Relaxed structures: KLi2SbS4

Shear strain was applied to KLi2SbS4 between [110] and [001]. The strain is the decrease of the right angle between them, in hundredths of a radian. Indices refer to the conventional cell of the ordered crystal (I-42m). Only the atoms relaxed in the strained cells.

KLi2SbS4 (I-42m), +1.5% shear strain between [110] and [001], relaxed in r2SCAN:
{"group": "Cm", "cell": {"a": 8.497, "b": 9.509, "c": 6.329, "beta": 131.3}, "sites": [["K", "2a", 0.002, 0, 0.0038], ["Li", "4b", 0.4999, 0.2503, 0.4999], ["S", "2a", 0.358, 0.5, 0.4014], ["S", "2a", 0.4606, 0, 0.5975], ["S", "4b", 0.3398, 0.201, 0.9986], ["Sb", "2a", 0.0002, 0.5, 0.0004]]}

KLi2SbS4 (I-42m), +1.5% shear strain between [110] and [001], relaxed in PBEsol:
{"group": "Cm", "cell": {"a": 8.364, "b": 9.436, "c": 6.258, "beta": 131.07}, "sites": [["K", "2a", 0.0019, 0, 0.0037], ["Li", "4b", 0.4999, 0.2504, 0.5], ["S", "2a", 0.3632, 0.5, 0.4052], ["S", "2a", 0.462, 0, 0.5936], ["S", "4b", 0.3364, 0.2029, 0.9986], ["Sb", "2a", 0.0002, 0.5, 0.0004]]}

KLi2SbS4 (I-42m), +3% shear strain between [110] and [001], relaxed in r2SCAN:
{"group": "Cm", "cell": {"a": 8.498, "b": 9.509, "c": 6.281, "beta": 130.82}, "sites": [["K", "2a", 0.004, 0, 0.0076], ["Li", "4b", 0.4996, 0.2506, 0.4997], ["S", "2a", 0.3555, 0.5, 0.401], ["S", "2a", 0.4626, 0, 0.5969], ["S", "4b", 0.3392, 0.2011, 0.9971], ["Sb", "2a", 0.0003, 0.5, 0.0007]]}

KLi2SbS4 (I-42m), +3% shear strain between [110] and [001], relaxed in PBEsol:
{"group": "Cm", "cell": {"a": 8.365, "b": 9.436, "c": 6.211, "beta": 130.59}, "sites": [["K", "2a", 0.004, 0, 0.0074], ["Li", "4b", 0.4997, 0.2508, 0.5], ["S", "2a", 0.3606, 0.5, 0.4046], ["S", "2a", 0.4641, 0, 0.5931], ["S", "4b", 0.3358, 0.203, 0.9971], ["Sb", "2a", 0.0003, 0.5, 0.0007]]}

KLi2SbS4 (I-42m), +4.5% shear strain between [110] and [001], relaxed in r2SCAN:
{"group": "Cm", "cell": {"a": 8.499, "b": 9.509, "c": 6.234, "beta": 130.34}, "sites": [["K", "2a", 0.0061, 0, 0.0111], ["Li", "4b", 0.4993, 0.2508, 0.4998], ["S", "2a", 0.3531, 0.5, 0.4003], ["S", "2a", 0.4645, 0, 0.5963], ["S", "4b", 0.3387, 0.2011, 0.9958], ["Sb", "2a", 0.0005, 0.5, 0.0012]]}

KLi2SbS4 (I-42m), +4.5% shear strain between [110] and [001], relaxed in PBEsol:
{"group": "Cm", "cell": {"a": 8.366, "b": 9.436, "c": 6.164, "beta": 130.11}, "sites": [["K", "2a", 0.0061, 0, 0.0112], ["Li", "4b", 0.4993, 0.2511, 0.4999], ["S", "2a", 0.358, 0.5, 0.4041], ["S", "2a", 0.4662, 0, 0.5925], ["S", "4b", 0.3353, 0.2031, 0.9957], ["Sb", "2a", 0.0005, 0.5, 0.0011]]}
